Cubic Sc2CuAg from first principles

This crystal was built from ScAg (Pm-3m) by replacing 50% of the Ag by Cu in an ordered pattern.

How was it computed?
We optimised the atoms and lattice with plane-wave PBE in Quantum ESPRESSO, keeping the symmetry. For comparison we relaxed it with the machine-learned potential PET-OMat-S.

Computing times, on virtual CPUs of a shared server
Method | k-points | One run
PBE (Quantum ESPRESSO) | 11×11×11 | 3.3 min on 2 CPUs
r2SCAN (GPAW) | 11×11×11 | not given
PET-OMat-S | n/a | under 1 s on 1 CPU
One run is the wall time to compute the 4-atom cell from scratch, at fixed geometry with those k-points, plus any analysis of its bands, orbitals and charges, which differs between methods.

The plasma energy is the unscreened one, from the bands' slopes on the Fermi surface, which was sampled on a fine grid of its own, and not on the k-mesh. It is not the plasmon's energy, which is shifted by transitions between bands. Among metals that have been measured, Drude fits to optical data mostly come within 10% of such values for simple and noble metals. They are up to about 40% lower for transition metals and their compounds, and lower still for strongly correlated ones. The product ρλ of resistivity and mean free path follows from the Fermi surface alone, which was sampled on a fine grid of its own, and not on the k-mesh. It assumes one mean free path λ for all electrons, and gives neither ρ nor λ by itself. The smaller it is, the less resistivity a thin film's or wire's surfaces add. As a guide to real films it is rough: among metals that have been measured, fits to resistivity against thickness match it for some, and are larger for most, at times tenfold.

What does the calculation predict?
Method | Formation energy (eV/atom) | Volume per atom (Å³) | Drude plasma energy (mean over directions), in eV | Resistivity times mean free path, ρλ (mean over directions), in 10⁻¹⁶ Ω m²
PBE | −0.265 | 18.81 | 4.81 | 10.6
PET-OMat-S | −0.256 | 18.82 | n/a | n/a

It has no band gap in PBE. Local-orbital LDA in the program CP2K disagrees on the volume per atom, giving 17.41 Å³.

What is known of its stability?
At 0 K, PBE finds no imaginary vibration at the zone centre. Its PBE energy of mixing from ScAg and ScCu in the Pm-3m structure is +24 meV/atom.

Where are the atoms?
data_Sc2CuAg
_symmetry_space_group_name_H-M 'Fm-3m'
_symmetry_Int_Tables_number 225
_cell_length_a 6.702
_cell_length_b 6.702
_cell_length_c 6.702
_cell_angle_alpha 90
_cell_angle_beta 90
_cell_angle_gamma 90
loop_
_atom_site_label
_atom_site_fract_x
_atom_site_fract_y
_atom_site_fract_z
Sc1 0.25 0.25 0.25
Cu1 0 0 0
Ag1 0 0 0.5